Relaxed structures: VOF

Films of VOF with (001) faces were cut to different thicknesses. Each has the bulk's composition, and bare surfaces. Indices refer to the conventional cell of the ordered crystal (P41212). The in-plane lattice was held at the bulk's, and all atoms relaxed.

VOF (P41212), spin-polarized, relaxed in r2SCAN+D3(BJ)-ATM:
{"group": "P4_12_12", "cell": {"a": 4.618, "c": 6.098}, "sites": [["F", "4a", 0.2092, 0.7908, 0.75], ["O", "4a", 0.1826, 0.8174, 0.25], ["V", "4a", 0.0302, 0.0302, 0]]}

The (001) surface of VOF (P41212), 4.6 Å film, spin-polarized, relaxed in HSE06:
9
Lattice="4.6418 0 0 0 4.6418 0 0 0 16.0338" pbc="T T F"
F 3.488 0.978 6.497
V 2.199 2.537 6.626
O 0.916 3.721 6.554
F 1.36 1.36 8.017
O 3.212 3.212 8.017
V 4.546 4.546 8.017
V 2.537 2.199 9.408
O 3.721 0.916 9.48
F 0.978 3.488 9.537

The (001) surface of VOF (P41212), 4.6 Å film, spin-polarized, relaxed in PBEsol:
9
Lattice="4.6021 0 0 0 4.6021 0 0 0 16.0338" pbc="T T F"
F 3.51 0.959 6.548
V 2.214 2.518 6.624
O 0.883 3.625 6.62
F 1.352 1.352 8.017
O 3.191 3.191 8.017
V 4.508 4.508 8.017
O 3.625 0.883 9.414
V 2.518 2.214 9.41
F 0.959 3.51 9.485

The (001) surface of VOF (P41212), 4.6 Å film, spin-polarized, relaxed in r2SCAN:
9
Lattice="4.6293 0 0 0 4.6293 0 0 0 16.0338" pbc="T T F"
F 3.516 0.961 6.536
V 2.231 2.544 6.611
O 0.86 3.645 6.612
F 1.385 1.385 8.017
O 3.205 3.205 8.017
V 4.548 4.548 8.017
O 3.645 0.86 9.422
V 2.544 2.231 9.423
F 0.961 3.516 9.498

The (001) surface of VOF (P41212), 4.6 Å film, spin-polarized, relaxed in r2SCAN+D3(BJ)-ATM:
9
Lattice="4.6185 0 0 0 4.6185 0 0 0 16.0338" pbc="T T F"
F 3.493 0.968 6.492
V 2.21 2.526 6.62
O 0.885 3.66 6.561
F 1.364 1.364 8.017
O 3.195 3.195 8.017
V 4.541 4.541 8.017
V 2.526 2.21 9.413
O 3.66 0.885 9.473
F 0.968 3.493 9.542

The (001) surface of VOF (P41212), 6.1 Å film, spin-polarized, relaxed in HSE06:
12
Lattice="4.6418 0 0 0 4.6418 0 0 0 17.5507" pbc="T T F"
F 3.456 0.98 6.406
O 0.85 3.623 6.499
V 2.253 2.522 6.767
V 4.534 4.528 7.803
F 1.383 1.331 8.074
O 3.154 3.262 8.137
O 3.808 0.941 9.414
F 0.938 3.652 9.477
V 2.428 2.207 9.747
V 0.068 0.201 10.784
O 1.471 1.302 11.052
F 3.507 3.301 11.144

The (001) surface of VOF (P41212), 6.1 Å film, spin-polarized, relaxed in PBEsol:
12
Lattice="4.6021 0 0 0 4.6021 0 0 0 17.5507" pbc="T T F"
F 3.527 1.014 6.429
O 0.877 3.515 6.561
V 2.288 2.534 6.785
V 4.483 4.51 7.801
F 1.406 1.289 8.043
O 3.144 3.245 8.171
O 3.759 0.944 9.379
F 0.895 3.59 9.508
V 2.42 2.209 9.75
V 0.013 0.233 10.766
O 1.424 1.214 10.99
F 3.376 3.315 11.122

The (001) surface of VOF (P41212), 6.1 Å film, spin-polarized, relaxed in r2SCAN:
12
Lattice="4.6293 0 0 0 4.6293 0 0 0 17.5507" pbc="T T F"
F 3.476 0.987 6.385
O 0.852 3.544 6.52
V 2.281 2.528 6.771
V 4.539 4.547 7.798
F 1.398 1.333 8.061
O 3.15 3.264 8.145
O 3.794 0.95 9.405
F 0.917 3.648 9.49
V 2.405 2.232 9.753
V 0.034 0.213 10.779
O 1.463 1.229 11.031
F 3.468 3.301 11.165

The (001) surface of VOF (P41212), 6.1 Å film, spin-polarized, relaxed in r2SCAN+D3(BJ)-ATM:
12
Lattice="4.6185 0 0 0 4.6185 0 0 0 17.5507" pbc="T T F"
F 3.468 0.982 6.382
O 0.846 3.534 6.514
V 2.277 2.523 6.771
V 4.53 4.537 7.798
F 1.397 1.329 8.062
O 3.14 3.259 8.148
O 3.787 0.95 9.403
F 0.912 3.638 9.489
V 2.398 2.227 9.753
V 0.032 0.214 10.78
O 1.463 1.225 11.037
F 3.46 3.292 11.168

The (001) surface of VOF (P41212), 7.6 Å film, spin-polarized, relaxed in HSE06:
15
Lattice="4.6418 0 0 0 4.6418 0 0 0 19.0676" pbc="T T F"
F 3.473 0.968 6.448
O 0.857 3.652 6.531
V 2.223 2.524 6.677
V 4.539 4.527 7.92
F 1.389 1.314 8.015
O 3.164 3.216 8.072
O 3.804 0.837 9.534
V 2.502 2.139 9.534
F 0.957 3.684 9.534
O 1.426 1.478 10.996
V 0.115 0.102 11.148
F 3.328 3.252 11.052
V 2.118 2.419 12.39
O 0.99 3.784 12.536
F 3.674 1.169 12.619

The (001) surface of VOF (P41212), 7.6 Å film, spin-polarized, relaxed in PBEsol:
15
Lattice="4.6021 0 0 0 4.6021 0 0 0 19.0676" pbc="T T F"
F 3.516 0.983 6.505
V 2.245 2.529 6.685
O 0.897 3.623 6.668
V 4.463 4.53 7.924
F 1.378 1.328 8.005
O 3.179 3.193 8.094
O 3.768 0.834 9.534
V 2.464 2.139 9.534
F 0.928 3.674 9.534
O 1.409 1.423 10.973
V 0.072 0.139 11.144
F 3.275 3.224 11.062
V 2.073 2.357 12.383
O 0.979 3.705 12.399
F 3.619 1.086 12.563

The (001) surface of VOF (P41212), 7.6 Å film, spin-polarized, relaxed in r2SCAN:
15
Lattice="4.6293 0 0 0 4.6293 0 0 0 19.0676" pbc="T T F"
F 3.495 0.971 6.434
O 0.847 3.585 6.582
V 2.245 2.522 6.674
V 4.524 4.551 7.911
F 1.396 1.318 7.993
O 3.146 3.223 8.072
O 3.784 0.845 9.534
V 2.483 2.146 9.534
F 0.942 3.687 9.534
O 1.406 1.484 10.996
F 3.311 3.233 11.074
V 0.079 0.105 11.157
V 2.107 2.384 12.393
O 1.044 3.782 12.486
F 3.658 1.134 12.634

The (001) surface of VOF (P41212), 7.6 Å film, spin-polarized, relaxed in r2SCAN+D3(BJ)-ATM:
15
Lattice="4.6185 0 0 0 4.6185 0 0 0 19.0676" pbc="T T F"
F 3.487 0.967 6.43
O 0.842 3.576 6.573
V 2.243 2.519 6.674
V 4.517 4.541 7.912
F 1.395 1.316 7.994
O 3.138 3.218 8.074
O 3.774 0.844 9.534
V 2.476 2.142 9.534
F 0.941 3.677 9.534
O 1.4 1.481 10.993
F 3.303 3.224 11.074
V 0.078 0.102 11.155
V 2.1 2.376 12.394
O 1.043 3.776 12.494
F 3.652 1.132 12.637

The (001) surface of VOF (P41212), 9.1 Å film, spin-polarized, relaxed in HSE06:
18
Lattice="4.6418 0 0 0 4.6418 0 0 0 20.5844" pbc="T T F"
F 3.468 0.959 6.423
O 0.861 3.633 6.51
V 2.241 2.511 6.712
V 4.542 4.517 7.86
F 1.396 1.312 8.042
O 3.169 3.217 8.095
O 3.826 0.869 9.487
F 0.976 3.676 9.484
V 2.479 2.163 9.626
V 0.158 0.157 10.958
O 1.505 1.452 11.097
F 3.297 3.286 11.101
F 3.717 1.009 12.542
O 0.848 3.745 12.49
V 2.221 2.446 12.724
V 4.562 4.452 13.872
O 3.182 3.33 14.074
F 1.147 1.362 14.162

The (001) surface of VOF (P41212), 9.1 Å film, spin-polarized, relaxed in PBEsol:
18
Lattice="4.6021 0 0 0 4.6021 0 0 0 20.5844" pbc="T T F"
F 3.513 1.011 6.481
O 0.878 3.602 6.632
V 2.251 2.545 6.727
V 4.452 4.536 7.876
F 1.381 1.318 8.021
O 3.15 3.232 8.128
O 3.785 0.89 9.499
F 0.918 3.655 9.491
V 2.433 2.149 9.611
V 0.132 0.152 10.974
O 1.484 1.411 11.086
F 3.219 3.248 11.094
O 0.849 3.671 12.456
F 3.683 0.983 12.563
V 2.151 2.367 12.708
V 4.552 4.358 13.857
O 3.179 3.301 13.953
F 1.212 1.29 14.103

The (001) surface of VOF (P41212), 9.1 Å film, spin-polarized, relaxed in r2SCAN:
18
Lattice="4.6293 0 0 0 4.6293 0 0 0 20.5844" pbc="T T F"
F 3.483 0.958 6.4
O 0.85 3.548 6.536
V 2.263 2.507 6.709
V 4.532 4.53 7.853
F 1.402 1.304 8.018
O 3.152 3.218 8.096
O 3.802 0.875 9.486
F 0.962 3.67 9.479
V 2.45 2.16 9.625
V 0.135 0.155 10.96
O 1.487 1.439 11.098
F 3.276 3.274 11.106
O 0.838 3.726 12.488
F 3.716 1.01 12.566
V 2.218 2.414 12.732
V 4.577 4.437 13.875
O 3.164 3.396 14.048
F 1.169 1.356 14.184

The (001) surface of VOF (P41212), 9.1 Å film, spin-polarized, relaxed in r2SCAN+D3(BJ)-ATM:
18
Lattice="4.6185 0 0 0 4.6185 0 0 0 20.5844" pbc="T T F"
F 3.475 0.953 6.398
O 0.846 3.541 6.533
V 2.259 2.5 6.711
V 4.523 4.519 7.854
F 1.399 1.302 8.021
O 3.145 3.211 8.1
O 3.794 0.875 9.485
F 0.96 3.66 9.479
V 2.442 2.156 9.626
V 0.133 0.153 10.958
O 1.484 1.434 11.1
F 3.269 3.267 11.106
O 0.836 3.717 12.485
F 3.708 1.007 12.563
V 2.214 2.409 12.731
V 4.568 4.427 13.874
O 3.155 3.387 14.051
F 1.166 1.357 14.187
